Magnetic moments of Cs2SrMn2F8 (R-3m)

The starting structure is that of K2SrBe2F8 (R-3m), with Be replaced by Mn, and K replaced by Cs.

VASP relaxed the atoms and the lattice in PBE+U, with PBE PAW potentials (F, Mn_pv, Sr_sv, Cs_sv), a 520 eV cutoff, Gaussian smearing of 0.05 eV, U = 3.9 eV on Mn d and 4×4×4 k-points along the computed cell's own vectors. r2SCAN was run once at that geometry, with no U, from the same starting spins. The spins are collinear and spin–orbit coupling is left out, so no moment has an orbital part. An atom's moment is the part within a sphere round it, so the atoms' moments needn't add up to the cell's. In a test, such moments on V to Ni lay typically 0.2 to 0.4 μB from measured ordered moments. In a test, a search of spin orders like the one below ended with antiparallel spins for three in four known antiferromagnets, and with parallel ones for seven in eight ferromagnets.

Computing times, on virtual CPUs of a shared server
Method | k-points | Work | Runs | Total CPU time
PBE+U (VASP) | 4×4×4 | 1 cell of 13 atoms, relaxed | 5 | 2.6 h
r2SCAN (VASP) | 4×4×4 | 1 cell of 13 atoms, fixed geometry | 1 | 28 min
A total includes any relaxation, mostly from another method's geometry, and further runs for band edges, spin states, other properties or references, whose cells and meshes can differ.

A machine-learned potential finds that the relaxed structure, once disturbed, distorts and gains about 69 meV per atom or more. The PBE+U formation energy is against the pure elements, each relaxed by the same method but with no U on Mn. It includes the fitted corrections of Wang et al. (2021) that the Materials Project uses: −0.462 eV for each F and −1.668 eV for each Mn. In a test on known compounds, such values lay typically 0.05 eV per atom from measured enthalpies, and over 0.18 in one case of ten. It doesn't show whether the crystal is stable against other compounds.

The crystal is trigonal (R-3m). Its 13-atom cell in extended XYZ format, in Å:
13
Lattice="3.2486 5.6268 0 -3.2486 5.6268 0 0 -3.7512 7.5744" pbc="T T T"
F 1.709 2.764 5.739
F -1.709 2.764 5.739
F 0 5.725 5.739
F 0 0 6.977
F 0 7.502 0.597
F 1.709 4.738 1.835
F 0 1.778 1.835
F -1.709 4.738 1.835
Mn 0 3.751 6.215
Mn 0 3.751 1.359
Sr 0 0 0
Cs 0 0 4.324
Cs 0 7.502 3.25

Spin moments in μB, in the same order of atoms:
PBE+U: 0.03 0.03 0.03 0.05 0.05 0.03 0.03 0.03 4.62 4.62 0.00 0.00 0.00
r2SCAN: 0.04 0.04 0.04 0.07 0.07 0.04 0.04 0.04 4.54 4.54 0.00 0.00 0.00

Net spin moment of the 13-atom cell: PBE+U gives 10.00 μB, r2SCAN gives 10.00 μB
Formation energy: PBE+U gives −3.147 eV/atom
Volume: PBE+U gives 21.30 Å³ per atom

In PBE+U the state given has parallel spins, and a gap at the computed k-points. Its spins started with sizes of 5 μB on Mn. The crystal was first relaxed from a start with parallel spins, and two other patterns of signs were then tried at that geometry. The first state is the one given. The nearest other had antiparallel spins that cancel, and lay within 1 meV per atom of Mn of it, above or below. So small a difference leaves the true order open. The relaxation kept the symmetry of the atoms and their starting spins. Any distortions of under 0.02 Å were then averaged out.